Ti6Mn3Al2Tl (Cmmm)

Ti6Mn3Al2Tl was derived from Ti2MnIn (P4/mmm) by replacing 33.3% of the In by Tl in an ordered pattern, then replacing In by Al.

Structure relaxed by r2SCAN in a DFT program. Relaxed separately: the hybrid HSE06, PBEsol and the hybrid HISS+SOC.

Computing times, on virtual CPUs of a shared AMD EPYC server
Method | k-points | One run
r2SCAN | 7×7×5 | 80 s on 1 CPU
PBEsol | 7×7×5 | 61 s on 1 CPU
r2SCAN (second run) | 7×7×5 | 61 s on 1 CPU
HSE06 | 7×7×5 | 44 s on 8 CPUs
HISS+SOC | 7×7×5 | 4.7 min on 16 CPUs
One run is the wall time to compute the 12-atom cell from scratch, at fixed geometry with those k-points, plus any analysis of its bands, orbitals and charges, which differs between methods.

The properties listed below are for a state with no moment on Mn. The formation energy's elemental references include antiferromagnetic fcc Mn. HSE06 tends to make a metal's bands too wide and its moments too large, so a GGA is often nearer to measurement. HISS+SOC tends to make a metal's bands too wide and its moments too large, so a GGA is often nearer to measurement. HISS is a doubly range-separated hybrid on PBE, with exact exchange only at middle range. The density of states is a broadened average over interpolated bands, and can be 20% or more from the value at the Fermi level itself.

{"space_group": "Cmmm (No. 65)", "abc_angstrom": [4.335, 13.018, 6.417], "angles": [90, 90, 90], "sites": [["Ti", "4k", 0, 0, 0.2145], ["Ti", "8n", 0, 0.3316, 0.2164], ["Mn", "2b", 0, 0.5, 0], ["Mn", "4i", 0, 0.167, 0], ["Tl", "2c", 0, 0.5, 0.5], ["Al", "4j", 0, 0.1706, 0.5]]}

Property | r2SCAN | HSE06 | PBEsol | HISS+SOC
Formation energy (eV/atom) | −0.213 | 0.050 | −0.294 | n/a
Volume per atom (Å³) | 15.09 | 14.98 | 14.80 | 14.88
Bulk modulus (GPa) | n/a | n/a | 148 | n/a
Density of states within 0.4 eV of E_F (states/eV per atom) | 0.49 | 0.32 | 0.57 | 0.30
Shear modulus (GPa) | n/a | n/a | 65 | n/a
Debye temperature from elasticity (K) | n/a | n/a | 425 | n/a
Highest phonon at Γ (cm⁻¹) | 347 | 357 | 337 | n/a

It has no band gap in r2SCAN, and the states at the Fermi level are mainly Ti d. It has none in HSE06 or HISS+SOC either.

At 0 K, r2SCAN finds no imaginary vibration at the zone centre.